Relaxed structures: Mg2ZnIn8

One point defect at a time was put into Mg2ZnIn8: Zn-on-Mg antisite; O interstitial. The perfect cell has 33 atoms. Its lattice was held, and the atoms relaxed.

Mg2ZnIn8 (P4/mmm), relaxed in PBEsol (VASP):
{"group": "P4/mmm", "cell": {"a": 4.654, "c": 12.08}, "sites": [["In", "2e", 0, 0.5, 0.5], ["In", "2h", 0.5, 0.5, 0.3132], ["In", "4i", 0, 0.5, 0.1346], ["Mg", "2g", 0, 0, 0.3198], ["Zn", "1a", 0, 0, 0]]}

A neutral Zn-on-Mg antisite in Mg2ZnIn8 (P4/mmm), 33-atom cell, relaxed in PBEsol (VASP):
{"group": "Cmm2", "cell": {"a": 6.581, "b": 19.744, "c": 12.08}, "sites": [["In", "2b", 0, 0.5, 0.3136], ["In", "2b", 0, 0.5, 0.6842], ["In", "4c", 0.25, 0.25, 0.1346], ["In", "4c", 0.25, 0.25, 0.5001], ["In", "4c", 0.25, 0.25, 0.8673], ["In", "4e", 0, 0.1668, 0.6875], ["In", "4e", 0, 0.1671, 0.3131], ["In", "8f", 0.2438, 0.0812, 0.1374], ["In", "8f", 0.2454, 0.0822, 0.4965], ["In", "8f", 0.2476, 0.4164, 0.865], ["Mg", "2a", 0, 0, 0.6818], ["Mg", "4e", 0, 0.3341, 0.6779], ["Mg", "4e", 0, 0.3343, 0.3188], ["Zn", "2a", 0, 0, 0.3233], ["Zn", "2a", 0, 0, 0.9952], ["Zn", "4e", 0, 0.3354, 0.0037]]}

A neutral O interstitial in Mg2ZnIn8 (P4/mmm), 33-atom cell, relaxed in PBEsol (VASP):
34
Lattice="4.6537 4.6537 0 -9.3073 4.6537 0 0 0 12.0798" pbc="T T T"
Zn 0.114 4.767 0.123
Zn -4.512 4.705 0.211
In 2.589 4.944 1.28
In -7.041 4.518 1.41
In 0.261 2.338 1.456
In -4.88 7.125 1.552
In -2.174 4.902 1.747
In -4.502 2.422 1.826
In -1.982 2.555 3.677
In -2.453 7.205 3.748
Mg 0.475 4.65 3.762
Mg -4.612 4.831 3.799
In -7.233 6.425 3.835
Mg 4.122 4.428 3.918
O 2.231 3.952 4.297
In -4.446 2.387 5.788
In -2.131 4.791 5.82
In -6.909 4.527 6.145
In -0.084 2.153 6.165
In -4.581 6.945 6.156
In 2.34 4.595 6.47
Mg -4.504 4.574 8.122
Mg -0.081 4.743 8.151
In -2.331 2.5 8.333
In -6.931 6.841 8.31
In -2.207 6.897 8.296
Mg -9.155 4.602 8.411
In 2.319 4.704 10.265
In 0.061 2.538 10.373
In -6.692 4.568 10.387
In -4.574 6.883 10.444
In -4.512 2.394 10.591
In -2.232 4.746 10.609
Zn -9.153 4.742 11.645
